Relaxed structures: HfSe2

Hydrostatic pressure was applied to HfSe2. The atoms and the lattice relaxed at each pressure.

HfSe2 (P-3m1), relaxed in SCAN+rVV10 (VASP):
{"group": "P-3m1", "cell": {"a": 3.735, "c": 6.205}, "sites": [["Hf", "1a", 0, 0, 0], ["Se", "2d", "1/3", "2/3", 0.2502]]}

HfSe2 (P-3m1), at 1 GPa, relaxed in r2SCAN+D3(BJ) (VASP):
{"group": "P-3m1", "cell": {"a": 3.726, "c": 6.076}, "sites": [["Hf", "1a", 0, 0, 0], ["Se", "2d", "1/3", "2/3", 0.2561]]}

HfSe2 (P-3m1), at 1 GPa, relaxed in rev-vdW-DF2 (VASP):
{"group": "P-3m1", "cell": {"a": 3.715, "c": 6.053}, "sites": [["Hf", "1a", 0, 0, 0], ["Se", "2d", "1/3", "2/3", 0.2619]]}

HfSe2 (P-3m1), at 1 GPa, relaxed in LDA (GPAW):
{"group": "P-3m1", "cell": {"a": 3.648, "c": 5.889}, "sites": [["Hf", "1a", 0, 0, 0], ["Se", "2d", "1/3", "2/3", 0.2672]]}

HfSe2 (P-3m1), at 1 GPa, relaxed in SCAN+rVV10 (VASP):
{"group": "P-3m1", "cell": {"a": 3.717, "c": 6.087}, "sites": [["Hf", "1a", 0, 0, 0], ["Se", "2d", "1/3", "2/3", 0.2555]]}

HfSe2 (P-3m1), at 1 GPa, relaxed in HSE06+D3(BJ) (VASP):
{"group": "P-3m1", "cell": {"a": 3.669, "c": 5.888}, "sites": [["Hf", "1a", 0, 0, 0], ["Se", "2d", "1/3", "2/3", 0.2662]]}

HfSe2 (P-3m1), at 2 GPa, relaxed in r2SCAN+D3(BJ) (VASP):
{"group": "P-3m1", "cell": {"a": 3.708, "c": 5.99}, "sites": [["Hf", "1a", 0, 0, 0], ["Se", "2d", "1/3", "2/3", 0.2602]]}

HfSe2 (P-3m1), at 2 GPa, relaxed in rev-vdW-DF2 (VASP):
{"group": "P-3m1", "cell": {"a": 3.696, "c": 5.973}, "sites": [["Hf", "1a", 0, 0, 0], ["Se", "2d", "1/3", "2/3", 0.2659]]}

HfSe2 (P-3m1), at 2 GPa, relaxed in SCAN+rVV10 (VASP):
{"group": "P-3m1", "cell": {"a": 3.701, "c": 6.007}, "sites": [["Hf", "1a", 0, 0, 0], ["Se", "2d", "1/3", "2/3", 0.2593]]}

HfSe2 (P-3m1), at 2 GPa, relaxed in HSE06+D3(BJ) (VASP):
{"group": "P-3m1", "cell": {"a": 3.652, "c": 5.826}, "sites": [["Hf", "1a", 0, 0, 0], ["Se", "2d", "1/3", "2/3", 0.2694]]}

HfSe2 (P-3m1), at 3 GPa, relaxed in r2SCAN+D3(BJ) (VASP):
{"group": "P-3m1", "cell": {"a": 3.692, "c": 5.923}, "sites": [["Hf", "1a", 0, 0, 0], ["Se", "2d", "1/3", "2/3", 0.2635]]}

HfSe2 (P-3m1), at 3 GPa, relaxed in rev-vdW-DF2 (VASP):
{"group": "P-3m1", "cell": {"a": 3.679, "c": 5.907}, "sites": [["Hf", "1a", 0, 0, 0], ["Se", "2d", "1/3", "2/3", 0.2694]]}

HfSe2 (P-3m1), at 3 GPa, relaxed in SCAN+rVV10 (VASP):
{"group": "P-3m1", "cell": {"a": 3.685, "c": 5.941}, "sites": [["Hf", "1a", 0, 0, 0], ["Se", "2d", "1/3", "2/3", 0.2625]]}

HfSe2 (P-3m1), at 3 GPa, relaxed in HSE06+D3(BJ) (VASP):
{"group": "P-3m1", "cell": {"a": 3.636, "c": 5.778}, "sites": [["Hf", "1a", 0, 0, 0], ["Se", "2d", "1/3", "2/3", 0.2721]]}
